Relaxed structures: Ta3TiC2Sn2

One point defect at a time was put into Ta3TiC2Sn2: C vacancy (next to 6 Ta); Ta interstitial; N interstitial. The perfect cell has 32 atoms. Its lattice was held, and the atoms relaxed.

Ta3TiC2Sn2 (P3m1), relaxed in PBEsol:
{"group": "P3m1", "cell": {"a": 3.201, "c": 13.684}, "sites": [["C", "1c", "2/3", "1/3", 0.4186], ["C", "1c", "2/3", "1/3", 0.9227], ["Sn", "1a", 0, 0, 0.6702], ["Sn", "1b", "1/3", "2/3", 0.1661], ["Ta", "1a", 0, 0, 0.3347], ["Ta", "1b", "1/3", "2/3", 0.5027], ["Ta", "1b", "1/3", "2/3", 0.838], ["Ti", "1a", 0, 0, 0.0008]]}

Ta3TiC2Sn2 (P3m1), relaxed in r2SCAN+SOC:
{"group": "P3m1", "cell": {"a": 3.236, "c": 13.646}, "sites": [["C", "1c", "2/3", "1/3", 0.0782], ["C", "1c", "2/3", "1/3", 0.581], ["Sn", "1a", 0, 0, 0.3297], ["Sn", "1b", "1/3", "2/3", 0.8335], ["Ta", "1a", 0, 0, 0.6646], ["Ta", "1b", "1/3", "2/3", 0.1615], ["Ta", "1b", "1/3", "2/3", 0.4972], ["Ti", "1a", 0, 0, 0.0003]]}

A neutral C vacancy (next to 6 Ta) in Ta3TiC2Sn2 (P3m1), 32-atom cell, relaxed in r2SCAN:
{"group": "P3m1", "cell": {"a": 6.478, "c": 13.643}, "sites": [["C", "1a", 0, 0, 0.9218], ["C", "3d", 0.0001, 0.5, 0.4189], ["C", "3d", 0.5003, 0.0006, 0.9217], ["Sn", "1b", "1/3", "2/3", 0.1707], ["Sn", "1c", "2/3", "1/3", 0.6659], ["Sn", "3d", 0.1672, 0.3343, 0.6703], ["Sn", "3d", 0.3339, 0.167, 0.1665], ["Ta", "1b", "1/3", "2/3", 0.5012], ["Ta", "1b", "1/3", "2/3", 0.8393], ["Ta", "1c", "2/3", "1/3", 0.3369], ["Ta", "3d", 0.1608, 0.3215, 0.3384], ["Ta", "3d", 0.3234, 0.1617, 0.5003], ["Ta", "3d", 0.3332, 0.1666, 0.8378], ["Ti", "1c", "2/3", "1/3", 0.9991], ["Ti", "3d", 0.1667, 0.3334, 0.0003]]}

A neutral C vacancy (next to 6 Ta) in Ta3TiC2Sn2 (P3m1), 32-atom cell, relaxed in PBEsol:
{"group": "P3m1", "cell": {"a": 6.402, "c": 13.684}, "sites": [["C", "1a", 0, 0, 0.9229], ["C", "3d", 0.5001, 0.0002, 0.4186], ["C", "3d", 0.5002, 0.0004, 0.9228], ["Sn", "1b", "1/3", "2/3", 0.1695], ["Sn", "1c", "2/3", "1/3", 0.6663], ["Sn", "3d", 0.1671, 0.3341, 0.6704], ["Sn", "3d", 0.3339, 0.1669, 0.1658], ["Ta", "1b", "1/3", "2/3", 0.5018], ["Ta", "1b", "1/3", "2/3", 0.8385], ["Ta", "1c", "2/3", "1/3", 0.3354], ["Ta", "3d", 0.1623, 0.3245, 0.3358], ["Ta", "3d", 0.3257, 0.1628, 0.5019], ["Ta", "3d", 0.3332, 0.1666, 0.8376], ["Ti", "1c", "2/3", "1/3", 0.0004], ["Ti", "3d", 0.1667, 0.3334, 0.0013]]}

A neutral C vacancy (next to 6 Ta) in Ta3TiC2Sn2 (P3m1), 32-atom cell, relaxed in r2SCAN+SOC:
{"group": "P3m1", "cell": {"a": 6.472, "c": 13.646}, "sites": [["C", "1b", "1/3", "2/3", 0.9218], ["C", "3d", 0.3328, 0.1664, 0.9217], ["C", "3d", 0.3334, 0.1667, 0.4189], ["Sn", "1a", 0, 0, 0.6661], ["Sn", "1c", "2/3", "1/3", 0.1706], ["Sn", "3d", 0.1663, 0.3327, 0.1664], ["Sn", "3d", 0.5005, 0.001, 0.6703], ["Ta", "1a", 0, 0, 0.3367], ["Ta", "1c", "2/3", "1/3", 0.5014], ["Ta", "1c", "2/3", "1/3", 0.839], ["Ta", "3d", 0.0114, 0.5057, 0.338], ["Ta", "3d", 0.1667, 0.3335, 0.8375], ["Ta", "3d", 0.1715, 0.3431, 0.5006], ["Ti", "1a", 0, 0, 0.9993], ["Ti", "3d", 0.5001, 0.0001, 0.0006]]}

A neutral Ta interstitial in Ta3TiC2Sn2 (P3m1), 32-atom cell, relaxed in r2SCAN:
33
Lattice="6.478 0 0 -3.239 5.6101 0 0 0 13.6431" pbc="T T T"
Ti 3.302 3.777 1.305
Sn -0.087 1.82 2.224
Sn 3.195 1.621 2.414
Sn 1.381 4.761 2.414
Sn -1.388 4.809 2.514
Ta 1.572 2.778 4.58
Ta 4.824 2.781 4.58
Ta 3.201 5.592 4.58
Ta -0.014 5.602 4.742
C 1.542 0.936 5.743
C -0.038 3.673 5.743
C 3.198 3.716 5.708
C 4.872 0.943 5.756
Ta -0.038 1.848 6.886
Ta 3.198 1.861 6.87
Ta -1.665 4.649 6.861
Ta 1.591 4.644 6.87
Sn 1.571 2.777 9.08
Sn 4.8 2.781 9.079
Sn -0.056 5.578 9.09
Sn 3.189 5.571 9.079
Ta -0.07 1.83 11.276
Ta 3.176 1.842 11.307
Ta -1.707 4.624 11.331
Ta 1.563 4.635 11.307
C 1.596 0.85 12.414
C 4.72 0.855 12.399
C -0.085 3.762 12.414
C 3.183 3.708 12.557
Ti 6.375 0.107 13.4
Ta 1.449 2.707 13.449
Ti 4.9 2.662 13.4
Ti -0.09 5.558 13.529

A neutral Ta interstitial in Ta3TiC2Sn2 (P3m1), 32-atom cell, relaxed in PBEsol:
33
Lattice="6.4015 0 0 -3.2008 5.5439 0 0 0 13.684" pbc="T T T"
Ti 3.3 3.753 1.254
Sn -0.092 1.795 2.232
Sn 3.154 1.625 2.416
Sn 1.384 4.691 2.416
Sn -1.368 4.754 2.541
Ta 1.55 2.743 4.59
Ta 4.77 2.746 4.592
Ta 3.163 5.53 4.592
Ta -0.008 5.539 4.746
C 3.16 3.673 5.72
C 1.533 0.921 5.76
C 4.812 0.93 5.776
C -0.036 3.639 5.76
Ta -0.034 1.828 6.905
Ta 3.162 1.843 6.892
Ta -1.647 4.593 6.883
Ta 1.577 4.589 6.892
Sn 1.549 2.742 9.105
Sn 4.743 2.747 9.104
Sn -0.056 5.512 9.11
Sn 3.15 5.506 9.104
Ta -0.071 1.807 11.297
Ta 3.132 1.817 11.325
Ta -1.687 4.57 11.347
Ta 1.539 4.576 11.325
C 4.661 0.843 12.445
C 1.566 0.848 12.457
C -0.083 3.704 12.457
C 3.141 3.661 12.597
Ti 6.289 0.104 13.46
Ti 4.835 2.623 13.46
Ta 1.432 2.675 13.536
Ti -0.104 5.484 13.604

A neutral Ta interstitial in Ta3TiC2Sn2 (P3m1), 32-atom cell, relaxed in r2SCAN+SOC:
33
Lattice="6.4725 0 0 -3.2362 5.6053 0 0 0 13.6458" pbc="T T T"
Ti 3.286 3.765 1.305
Sn -0.081 1.822 2.225
Sn 3.192 1.615 2.423
Sn 1.377 4.759 2.423
Sn -1.394 4.801 2.508
Ta 1.571 2.776 4.585
Ta 4.82 2.778 4.584
Ta 3.197 5.588 4.584
Ta -0.018 5.595 4.743
C 1.541 0.934 5.745
C -0.039 3.671 5.745
C 3.195 3.713 5.709
C 4.864 0.94 5.757
Ta -0.039 1.846 6.887
Ta 3.194 1.859 6.871
Ta -1.666 4.644 6.863
Ta 1.589 4.639 6.871
Sn 1.569 2.774 9.08
Sn 4.795 2.779 9.079
Sn -0.056 5.573 9.089
Sn 3.186 5.566 9.079
Ta -0.07 1.828 11.269
Ta 3.175 1.841 11.304
Ta -1.704 4.622 11.325
Ta 1.564 4.631 11.304
C 1.596 0.85 12.415
C 4.723 0.858 12.403
C -0.084 3.76 12.415
C 3.183 3.706 12.561
Ti 6.375 0.107 13.41
Ta 1.447 2.704 13.449
Ti 4.898 2.665 13.41
Ti -0.083 5.557 13.537

A neutral N interstitial in Ta3TiC2Sn2 (P3m1), 32-atom cell, relaxed in r2SCAN:
{"group": "P3m1", "cell": {"a": 6.478, "c": 13.643}, "sites": [["C", "1c", "2/3", "1/3", 0.4163], ["C", "1c", "2/3", "1/3", 0.8976], ["C", "3d", 0.164, 0.3279, 0.419], ["C", "3d", 0.1661, 0.3322, 0.9196], ["N", "1c", "2/3", "1/3", 0.0743], ["Sn", "1a", 0, 0, 0.1635], ["Sn", "1b", "1/3", "2/3", 0.665], ["Sn", "3d", 0.0142, 0.5071, 0.1683], ["Sn", "3d", 0.3337, 0.1669, 0.6677], ["Ta", "1a", 0, 0, 0.5024], ["Ta", "1a", 0, 0, 0.836], ["Ta", "1b", "1/3", "2/3", 0.3429], ["Ta", "3d", 0.0086, 0.5043, 0.8335], ["Ta", "3d", 0.3326, 0.1663, 0.3333], ["Ta", "3d", 0.5016, 0.0032, 0.5014], ["Ti", "1b", "1/3", "2/3", 0.9993], ["Ti", "3d", 0.3505, 0.1752, 0.9971]]}

A neutral N interstitial in Ta3TiC2Sn2 (P3m1), 32-atom cell, relaxed in PBEsol:
{"group": "P3m1", "cell": {"a": 6.402, "c": 13.684}, "sites": [["C", "1c", "2/3", "1/3", 0.4161], ["C", "1c", "2/3", "1/3", 0.8998], ["C", "3d", 0.1644, 0.3288, 0.4189], ["C", "3d", 0.1665, 0.333, 0.9203], ["N", "1c", "2/3", "1/3", 0.0726], ["Sn", "1a", 0, 0, 0.163], ["Sn", "1b", "1/3", "2/3", 0.6652], ["Sn", "3d", 0.0138, 0.5069, 0.1678], ["Sn", "3d", 0.3338, 0.1669, 0.668], ["Ta", "1a", 0, 0, 0.5024], ["Ta", "1a", 0, 0, 0.8359], ["Ta", "1b", "1/3", "2/3", 0.3417], ["Ta", "3d", 0.0087, 0.5044, 0.8337], ["Ta", "3d", 0.3324, 0.1662, 0.3329], ["Ta", "3d", 0.5016, 0.0032, 0.5016], ["Ti", "1b", "1/3", "2/3", 0.9996], ["Ti", "3d", 0.3479, 0.174, 0.9971]]}

A neutral N interstitial in Ta3TiC2Sn2 (P3m1), 32-atom cell, relaxed in r2SCAN+SOC:
{"group": "P3m1", "cell": {"a": 6.472, "c": 13.646}, "sites": [["C", "1c", "2/3", "1/3", 0.4164], ["C", "1c", "2/3", "1/3", 0.8976], ["C", "3d", 0.1641, 0.3283, 0.4191], ["C", "3d", 0.1661, 0.3322, 0.9195], ["N", "1c", "2/3", "1/3", 0.0745], ["Sn", "1a", 0, 0, 0.1635], ["Sn", "1b", "1/3", "2/3", 0.665], ["Sn", "3d", 0.0141, 0.5071, 0.1683], ["Sn", "3d", 0.3337, 0.1668, 0.6677], ["Ta", "1a", 0, 0, 0.5025], ["Ta", "1a", 0, 0, 0.8358], ["Ta", "1b", "1/3", "2/3", 0.3428], ["Ta", "3d", 0.0085, 0.5042, 0.8331], ["Ta", "3d", 0.3325, 0.1663, 0.3334], ["Ta", "3d", 0.5016, 0.0031, 0.5016], ["Ti", "1b", "1/3", "2/3", 0.9992], ["Ti", "3d", 0.3506, 0.1753, 0.997]]}
